Mg2Si2P3Sb (C2)

This crystal was modelled from Cd2Si2P3As (C2) by replacing As by Sb, then replacing Cd by Mg.

How was it computed?
We optimised the atoms and lattice with plane-wave r2SCAN in our DFT code, keeping the symmetry. We then ran the hybrid HSE06 (VASP) on the result. For comparison we relaxed it with PBEsol (our DFT code).

Computing times, on virtual CPUs of a shared AMD EPYC server
Method | k-points | One run
r2SCAN (our DFT code) | 5×5×5 | 67 s on 1 CPU
PBEsol (our DFT code) | 5×5×5 | 38 s on 1 CPU
r2SCAN+rVV10 (VASP) | 5×5×5 | not given
mTASK (VASP) | 5×5×5 | not given
HSE06 (VASP) | 3×3×3 | not given
r2SCAN0 (VASP) | 3×3×3 | not given
One run is the wall time to compute the 8-atom cell from scratch, at fixed geometry with those k-points, plus any analysis of its bands, orbitals and charges, which differs between methods.

Spin-orbit coupling is left out of the properties listed below, though the crystal holds Sb. The formation energy's elemental references include orthorhombic P.

Where are the atoms?
The crystal is monoclinic (C2). Its primitive cell in fractional coordinates:
a, b, c = 6.639, 6.639, 5.95 Å; α, β, γ = 114.99°, 114.99°, 52.15°
Si 0.6554 0.6068 0.3965
Si 0.3932 0.3446 0.6035
P 0.7248 0.2752 0.5
P 0.0152 0.4842 0.2965
P 0.5158 0.9848 0.7035
Sb 0.2871 0.7129 0
Mg 0.123 0.154 0.8668
Mg 0.846 0.877 0.1332

What does the calculation predict?
Property | r2SCAN | HSE06 | PBEsol
Band gap (eV) | 1.29 | 1.62 | 0.83
Formation energy (eV/atom) | −0.392 | n/a | −0.293
Volume per atom (Å³) | 22.84 | n/a | 22.62
Bulk modulus (GPa) | n/a | n/a | 65

In r2SCAN the gap is direct; the valence edge is mainly P p and Sb p. r2SCAN0 typically makes a semiconductor's gap 0.7 eV too wide. The hybrid r2SCAN0 in the program VASP disagrees on the band gap, giving 2.42 eV. mTASK in the program VASP disagrees on the band gap, giving 2.11 eV. Local-orbital PBEsol in the program CP2K has no result, as its relaxation didn't settle in 14 steps.

What is known of its stability?
At 0 K, r2SCAN finds no imaginary vibration at the zone centre.